Crystal record: Cu2GeSe2Te (Imm2)

The starting structure is a calculated one from the Open Quantum Materials Database.

Method
r2SCAN: meta-GGA DFT (VASP), gave the structure
PBEsol: plane-wave DFT (VASP), relaxed for itself
PET-OMat-S: machine-learned potential, relaxed for itself

Computing times, on virtual CPUs of a shared Intel Xeon server
Method | k-points | One run
r2SCAN (VASP) | 9×9×9 | not given
r2SCAN (GPAW) | 9×9×9 | 9.5 min on 6 CPUs
PBEsol (VASP) | 9×9×9 | not given
r2SCAN-L (VASP) | 9×9×9 | not given
HSE06 (VASP) | 8×8×8 | not given
PET-OMat-S | n/a | under 1 s on 1 CPU
One run is the wall time to compute the 6-atom cell from scratch, at fixed geometry with those k-points, plus any analysis of its bands, orbitals and charges, which differs between methods. HSE06 (VASP) takes its exact exchange from every second k-point along each axis.

The density of states is a broadened average over interpolated bands, and can be 20% or more from the value at the Fermi level itself.

Properties
Formation energy (eV/atom): r2SCAN gives −0.243, PBEsol gives −0.172, PET-OMat-S gives −0.195
Volume per atom (Å³): r2SCAN gives 23.19, PBEsol gives 22.74, PET-OMat-S gives 23.87
Bulk modulus (GPa): PET-OMat-S gives 56
Density of states at E_F (states/eV per atom): r2SCAN gives 0.05, PBEsol gives 0.09

It has no band gap in r2SCAN, and the states at the Fermi level are mainly Cu d and Se p.

Stability
At 0 K, PET-OMat-S finds no imaginary vibration in a supercell of 48 atoms.

Structure
Orthorhombic, Imm2 (No. 44), with a = 4.068 Å, b = 11.937 Å, c = 5.732 Å
Cu 4d (0, 0.3240, 0.999)
Ge 2a (0, 0, 0.060)
Se 4d (0, 0.1716, 0.274)
Te 2b (0, 1/2, 0.259)